Ag2PbSbI (P3m1)

This crystal was built from Ag2PbAsI (P3m1; itself made from BaAg2S2 by substitution) by replacing As by Sb.

The geometry is from rev-vdW-DF2 (VASP, 450 eV cutoff) under symmetry constraints. Single-point runs followed with the hybrid HSE06@PBE (GPAW). Values from r2SCAN+rVV10 (VASP) and LDA (GPAW) follow a separate relaxation.

Computing times, on virtual CPUs of a shared server
Method | k-points | One run
rev-vdW-DF2 (VASP) | 6×6×3 | not given
LDA (GPAW) | 6×6×3 | 43 s on 2 CPUs
r2SCAN+rVV10 (VASP) | 6×6×3 | not given
HSE06@PBE (GPAW) | 4×4×2 | 2.2 min on 2 CPUs
One run is the wall time to compute the 5-atom cell from scratch, at fixed geometry with those k-points, plus any analysis of its bands, orbitals and charges, which differs between methods.

A machine-learned potential finds that this structure, once disturbed, distorts and gains at least 9 meV per atom. The HSE06@PBE k-mesh misses a band edge, which was reached by a step of 0.50 eV along the rev-vdW-DF2 bands. Spin-orbit coupling is left out of the properties listed below, though the crystal holds I and Pb. The formation energy's elemental references include the I2 molecule. In rev-vdW-DF2, the valence edge lies off the points of symmetry and was only roughly located, which at times puts the hole mass 10% or more off.

The crystal is trigonal (P3m1). Its primitive cell in POSCAR format:
Ag2PbSbI
1.0
-2.3113 -4.0032 0
4.6225 0 0
0 0 8.1045
Sb Ag I Pb
1 2 1 1
Direct
0.6667 0.3333 0.2444
0 0 0.3648
0.6667 0.3333 0.5789
0 0 0.7561
0.3333 0.6667 0.0558

Band gap (eV): rev-vdW-DF2 gives 0.38, HSE06@PBE gives 0.93, r2SCAN+rVV10 gives 0.62, LDA gives 0.22
Formation energy (eV/atom): rev-vdW-DF2 gives −0.116, r2SCAN+rVV10 gives −0.160, LDA gives −0.101
Volume per atom (Å³): rev-vdW-DF2 gives 29.99, r2SCAN+rVV10 gives 29.72, LDA gives 27.65
Bulk modulus (GPa): rev-vdW-DF2 gives 34
Harmonic-mean hole mass (m_e): rev-vdW-DF2 gives 0.28
Shear modulus (GPa): rev-vdW-DF2 gives 7

In rev-vdW-DF2 the gap is indirect.

At 0 K, rev-vdW-DF2 finds no imaginary vibration at the zone centre.